Computed properties of YTiBr6 (R3)

This crystal was built from YBr3 (R-3) by replacing 50% of the Y by Ti in an ordered pattern.

The geometry is from r2SCAN+D3(BJ) (our DFT code, 500 eV cutoff) under symmetry constraints. Values from rVV10 (our DFT code) follow a separate relaxation.

Computing times, on virtual CPUs of a shared Intel Xeon server
Method | k-points | One run
r2SCAN+D3(BJ) (our DFT code) | 7×7×7 | 3.7 min on 2 CPUs
rVV10 (our DFT code) | 7×7×7 | 2.1 min on 2 CPUs
r2SCAN (our DFT code) | 7×7×7 | 4.5 min on 1 CPU
HSE06+D3(BJ) (VASP) | 6×6×6 | not given
PBEsol+DMFT (w2dynamics) | 6×6×6 | not given
One run is the wall time to compute the 8-atom cell from scratch, at fixed geometry with those k-points, plus any analysis of its bands, orbitals and charges, which differs between methods. HSE06+D3(BJ) (VASP) takes its exact exchange from every second k-point along each axis. DMFT's k-points and times are for primitive cells, which can have fewer atoms, and one run covers its bands and all the iterations of its loop.

r2SCAN+D3(BJ) often misses the gap of magnetic compounds like this one. The formation energy's elemental references include the Br2 molecule. The density of states is a broadened average over interpolated bands, and can be 20% or more from the value at the Fermi level itself. Bulk YTiBr6 was computed with parallel spins. At its relaxed geometry under rVV10, the lower of two antiparallel starts ends within 15 meV per magnetic atom, so the true order is left open. A review of the runs doubts the band gap, formation energy and density of states from r2SCAN+D3(BJ) (our DFT code) and r2SCAN (our DFT code), as the run may have ended in a false, metastable or unconverged electronic or spin state.

data_YTiBr6
_symmetry_space_group_name_H-M 'R3'
_symmetry_Int_Tables_number 146
_cell_length_a 6.77
_cell_length_b 6.77
_cell_length_c 18.77
_cell_angle_alpha 90
_cell_angle_beta 90
_cell_angle_gamma 120
loop_
_atom_site_label
_atom_site_fract_x
_atom_site_fract_y
_atom_site_fract_z
Br1 0.312 0.0049 0.0852
Br2 0.3094 0.3099 0.2479
Ti1 0 0 0.1665
Y1 0 0 0.8342

Property | r2SCAN+D3(BJ) | rVV10
Formation energy (eV/atom) | −1.973 | −1.828
Spin moment per atom (μB) | 0.12 | 0.12
Volume per atom (Å³) | 31.04 | 30.86
Density of states within 0.4 eV of E_F (states/eV per atom) | 0.36 | 0.47

It has no band gap in r2SCAN+D3(BJ), and the states at the Fermi level are mainly Ti d. BEEF-vdW in the program VASP disagrees on the volume per atom, giving 34.44 Å³. The hybrid HISS in our DFT code has no result, as its electronic state failed the program's own checks. The hybrid HSE06+D3(BJ) in our DFT code has no result, as its electronic state failed the program's own checks. Dynamical mean-field theory (PBEsol+DMFT in w2dynamics; U = 4.6 eV and J = 0.57 eV on Ti d; a static U of 3 eV on Br p) describes the paramagnet at 600 K. Such results depend on U and J, and a gap is typically 0.6 eV off. The paramagnet is an insulator, whose states are 85% Ti d just below the gap and 88% just above. It has a gap of about 0.8 eV and unscreened d moments of up to 1.0 μB.

At 0 K, r2SCAN+D3(BJ) finds it unstable, with imaginary vibration at the zone centre (down to 239i cm⁻¹).